Relaxed structures: LaAgMo2O8

In LaAgMo2O8, a fraction x of the Mo atoms was replaced by W. Every composition used one cell of 12 atoms with 2 of these sites, and the atoms and the lattice relaxed.

LaAgMo2O8 (I-4), relaxed in r2SCAN (VASP):
{"group": "I-4", "cell": {"a": 5.372, "c": 11.566}, "sites": [["Ag", "2a", 0, 0, 0], ["La", "2d", 0, 0.5, 0.75], ["Mo", "2b", 0, 0, 0.5], ["Mo", "2c", 0, 0.5, 0.25], ["O", "8g", 0.1417, 0.2338, 0.587], ["O", "8g", 0.1492, 0.7373, 0.1676]]}

LaAgMo2O8 (I-4), relaxed in PBEsol (Quantum ESPRESSO):
{"group": "I-4", "cell": {"a": 5.335, "c": 11.447}, "sites": [["Ag", "2a", 0, 0, 0], ["La", "2d", 0, 0.5, 0.75], ["Mo", "2b", 0, 0, 0.5], ["Mo", "2c", 0, 0.5, 0.25], ["O", "8g", 0.145, 0.2342, 0.5876], ["O", "8g", 0.1508, 0.7381, 0.1665]]}

LaAgMoWO8 (I-4), relaxed in PBEsol (Quantum ESPRESSO):
{"group": "I-4", "cell": {"a": 5.351, "c": 11.441}, "sites": [["Ag", "2a", 0, 0, 0], ["La", "2d", 0, 0.5, 0.75], ["Mo", "2c", 0, 0.5, 0.25], ["O", "8g", 0.1464, 0.2361, 0.5884], ["O", "8g", 0.1535, 0.7348, 0.166], ["W", "2b", 0, 0, 0.5]]}

LaAgW2O8 (I-4), relaxed in PBEsol (Quantum ESPRESSO):
{"group": "I-4", "cell": {"a": 5.367, "c": 11.411}, "sites": [["Ag", "2a", 0, 0, 0], ["La", "2d", 0, 0.5, 0.75], ["O", "8g", 0.1484, 0.2334, 0.5891], ["O", "8g", 0.1563, 0.7355, 0.1649], ["W", "2b", 0, 0, 0.5], ["W", "2c", 0, 0.5, 0.25]]}
